Relaxed structures: Ag3In

Films of Ag3In with (100) faces were cut to different thicknesses. Each has the bulk's composition, and bare surfaces. Indices refer to the conventional cell of the ordered crystal (Pmmn). On the hexagonal axes of the simpler crystal in which Ag and In aren't told apart, (100) is of the type {0001}. The in-plane lattice was held at the bulk's, and all atoms relaxed.

The (100) surface of Ag3In (Pmmn), 4.7 Å film, relaxed in r2SCAN (VASP):
8
Lattice="5.9707 0 0 0 5.1657 0 0 0 15.3607" pbc="T T F"
In 0 0.917 6.34
Ag 2.985 0.887 6.5
Ag 1.525 3.475 6.493
Ag 4.446 3.475 6.493
Ag 1.461 1.69 8.868
Ag 4.51 1.69 8.868
Ag 0 4.278 8.861
In 2.985 4.249 9.021

The (100) surface of Ag3In (Pmmn), 4.7 Å film, relaxed in PBEsol (VASP):
8
Lattice="5.8934 0 0 0 5.1022 0 0 0 15.3607" pbc="T T F"
In 0 0.893 6.357
Ag 2.947 0.877 6.509
Ag 1.502 3.428 6.507
Ag 4.392 3.428 6.507
Ag 1.445 1.674 8.853
Ag 4.448 1.674 8.853
Ag 0 4.225 8.852
In 2.947 4.209 9.004

The (100) surface of Ag3In (Pmmn), 7.1 Å film, relaxed in r2SCAN (VASP):
12
Lattice="5.9707 0 0 0 5.1657 0 0 0 17.7214" pbc="T T F"
In 0 0.87 6.322
Ag 2.985 0.882 6.469
Ag 1.5 3.439 6.477
Ag 4.471 3.439 6.477
Ag 1.454 1.705 8.861
Ag 4.517 1.705 8.861
Ag 0 4.306 8.861
In 2.985 4.279 8.861
Ag 1.5 3.439 11.244
Ag 4.471 3.439 11.244
Ag 2.985 0.882 11.253
In 0 0.87 11.399

The (100) surface of Ag3In (Pmmn), 7.1 Å film, relaxed in PBEsol (VASP):
12
Lattice="5.8934 0 0 0 5.1022 0 0 0 17.7214" pbc="T T F"
In 0 0.854 6.359
Ag 2.947 0.867 6.486
Ag 1.486 3.396 6.501
Ag 4.408 3.396 6.501
Ag 1.442 1.691 8.861
Ag 4.452 1.691 8.861
Ag 0 4.248 8.861
In 2.947 4.24 8.861
Ag 2.947 0.867 11.235
Ag 1.486 3.396 11.221
Ag 4.408 3.396 11.221
In 0 0.854 11.362

The (100) surface of Ag3In (Pmmn), 9.4 Å film, relaxed in r2SCAN (VASP):
16
Lattice="5.9707 0 0 0 5.1657 0 0 0 20.082" pbc="T T F"
In 0 0.824 6.255
Ag 2.985 0.848 6.469
Ag 1.477 3.414 6.469
Ag 4.493 3.414 6.469
Ag 1.468 1.715 8.83
Ag 4.503 1.715 8.83
In 2.985 4.279 8.84
Ag 0 4.287 8.862
In 0 0.886 11.242
Ag 2.985 0.879 11.22
Ag 1.518 3.451 11.252
Ag 4.453 3.451 11.252
Ag 1.508 1.752 13.613
Ag 4.463 1.752 13.613
Ag 0 4.318 13.613
In 2.985 4.342 13.827

The (100) surface of Ag3In (Pmmn), 9.4 Å film, relaxed in PBEsol (VASP):
16
Lattice="5.8934 0 0 0 5.1022 0 0 0 20.082" pbc="T T F"
In 0 0.813 6.325
Ag 2.947 0.838 6.507
Ag 1.465 3.373 6.508
Ag 4.428 3.373 6.508
Ag 1.452 1.7 8.848
Ag 4.442 1.7 8.848
Ag 0 4.233 8.875
In 2.947 4.238 8.853
In 0 0.864 11.229
Ag 2.947 0.87 11.208
Ag 1.495 3.403 11.234
Ag 4.398 3.403 11.234
Ag 1.481 1.729 13.574
Ag 4.412 1.729 13.574
Ag 0 4.264 13.575
In 2.947 4.289 13.757
